CaGa2Te4 (Cccm)

CaGa2Te4 was built from SrGa2Te4 (Cccm) by replacing Sr by Ca.

Method
Structure relaxed by r2SCAN in the program VASP. Also run on that structure: the hybrid HSE06@PBE (GPAW). Relaxed separately: PBEsol (VASP) and the machine-learned potential PET-OMat-S.

Computing times, on virtual CPUs of a shared Intel Xeon server
Method | k-points | One run
r2SCAN (VASP) | 4×4×2 | not given
PBEsol (VASP) | 4×4×2 | not given
HSE06@PBE (GPAW) | 2×2×1 | 70 s on 2 CPUs
PET-OMat-S | n/a | under 1 s on 1 CPU
One run is the wall time to compute the 14-atom cell from scratch, at fixed geometry with those k-points, plus any analysis of its bands, orbitals and charges, which differs between methods.

Spin-orbit coupling is left out of the properties listed below, though the crystal holds Te.

Properties
Band gap (eV): r2SCAN gives 0.62, HSE06@PBE gives 0.94, PBEsol gives 0.14
Formation energy (eV/atom): r2SCAN gives −0.814, PBEsol gives −0.663, PET-OMat-S gives −0.687
Volume per atom (Å³): r2SCAN gives 31.99, PBEsol gives 30.23, PET-OMat-S gives 32.27
Bulk modulus (GPa): PET-OMat-S gives 23
Harmonic-mean electron mass (m_e): r2SCAN gives 0.243
Harmonic-mean hole mass (m_e): r2SCAN gives 0.46

In r2SCAN the gap is indirect; the valence edge is mainly Te p; the conduction edge is mainly Ga s and Te p.

Stability
At 0 K, PET-OMat-S finds no imaginary vibration in a supercell of 56 atoms.

Structure
{"space_group": "Cccm (No. 66)", "abc_angstrom": [6.761, 11.487, 11.532], "angles": [90, 90, 90], "sites": [["Ga", "8l", 0.0019, 0.2382, 0], ["Ca", "4b", 0, 0.5, 0.25], ["Te", "8l", 0.2305, 0.5744, 0], ["Te", "8k", 0.25, 0.25, 0.1765]]}

Ca has 8 Te at 3.39 to 3.44 Å; Ga has 4 Te at 2.63 to 2.67 Å.